Trigonal Mg8As4Br3Cl from first principles

This crystal was derived from Mg2PBr (R-3m; itself made from MgS by substitution) by replacing P by As, then replacing 25% of the Br by Cl in an ordered pattern.

VASP relaxed the cell in PBE, with PBE PAW potentials (Mg, Cl, As, Br), a 370 eV cutoff, Gaussian smearing of 0.02 eV. That geometry also served for the hybrid HSE06@PBE (GPAW) and r2SCAN (VASP). A copy was also relaxed with the machine-learned potential SevenNet-0.

Computing times, on virtual CPUs of a shared server
Method | k-points | One run
PBE (VASP) | 4×4×4 | not given
r2SCAN (VASP) | 4×4×4 | not given
HSE06@PBE (GPAW) | 2×2×2 | 2.3 min on 4 CPUs
SevenNet-0 | n/a | under 1 s on 1 CPU
One run is the wall time to compute the 16-atom cell from scratch, at fixed geometry with those k-points, plus any analysis of its bands, orbitals and charges, which differs between methods.

A machine-learned potential finds that this structure, once disturbed, distorts and gains at least 40 meV per atom. The formation energy's elemental references include the Br2 molecule.

Band gap (eV): PBE gives 0.65, HSE06@PBE gives 1.36, r2SCAN gives 1.17
Formation energy (eV/atom): PBE gives −0.902, SevenNet-0 gives −0.948
Volume per atom (Å³): PBE gives 23.03, SevenNet-0 gives 22.73
Harmonic-mean electron mass (m_e): PBE gives 0.284

In PBE the gap is direct in this ordered cell; the valence edge is mainly As p; the conduction edge is mainly Mg s.

At 0 K, SevenNet-0 finds it unstable against strain.

Trigonal, R-3m (No. 166, hexagonal axes), with a = 8.077 Å, c = 19.564 Å
Mg 18h (0.1673, 0.3345, 0.0638), 6c (0, 0, 0.2702)
As 9e (0, 1/2, 0), 3a (0, 0, 0)
Cl 3b (0, 0, 1/2)
Br 9d (0, 1/2, 1/2)